Relaxed structures: HfZrO4

Films of HfZrO4 with (010) faces were cut to different thicknesses. Each has the bulk's composition, and bare surfaces. Indices refer to the conventional cell of the ordered crystal (Pc). The in-plane lattice was held at the bulk's, and all atoms relaxed.

The (010) surface of HfZrO4 (Pc), 10.1 Å film, relaxed in PBEsol (Quantum ESPRESSO):
24
Lattice="5.2285 0.0019 0 -0.0152 5.0439 0 0 0 22.3736" pbc="T T F"
O 0.836 0.374 6.575
O 1.712 2.91 6.564
Zr 2.264 1.311 7.545
Hf 0.327 3.832 7.629
O 3.927 0.036 8.393
O 3.935 2.578 8.384
O 1.334 2.481 9.014
O 1.289 4.989 9.018
Zr 4.986 1.268 9.835
Hf 2.859 3.791 9.83
O 3.252 0.628 10.775
O 4.565 3.171 10.793
O 0.638 0.627 11.599
O 1.951 3.17 11.581
Zr 2.372 1.267 12.539
Hf 0.245 3.79 12.544
O 3.948 2.482 13.36
O 3.904 4.989 13.355
O 1.313 0.035 13.98
O 1.321 2.577 13.989
Hf 2.941 3.833 14.744
Zr 4.879 1.312 14.829
O 3.45 0.375 15.799
O 4.326 2.911 15.81

The (010) surface of HfZrO4 (Pc), 15.1 Å film, relaxed in PBEsol (Quantum ESPRESSO):
36
Lattice="5.2285 0.0019 0 -0.0152 5.0439 0 0 0 27.4002" pbc="T T F"
O 0.835 0.355 6.576
O 1.712 2.891 6.565
Zr 2.266 1.292 7.545
Hf 0.323 3.813 7.63
O 3.931 0.019 8.405
O 3.931 2.561 8.396
O 1.326 2.459 9.011
O 1.293 4.966 9.016
Zr 4.998 1.244 9.844
Hf 2.845 3.766 9.838
O 3.269 0.58 10.801
O 4.539 3.12 10.826
O 0.648 0.624 11.594
O 1.932 3.163 11.568
Zr 2.433 1.287 12.537
Hf 0.191 3.809 12.542
O 4.002 0.021 13.485
O 3.854 2.562 13.49
O 1.387 0.02 13.915
O 1.239 2.561 13.91
Zr 5.047 1.288 14.864
Hf 2.805 3.81 14.859
O 3.262 0.624 15.806
O 4.546 3.164 15.832
O 0.654 0.579 16.599
O 1.925 3.119 16.575
Zr 2.384 1.243 17.556
Hf 0.231 3.765 17.562
O 3.94 2.46 18.39
O 3.907 4.967 18.384
O 1.316 0.018 18.995
O 1.317 2.56 19.004
Hf 2.937 3.814 19.771
Zr 4.88 1.293 19.856
O 3.45 0.356 20.824
O 4.326 2.892 20.835
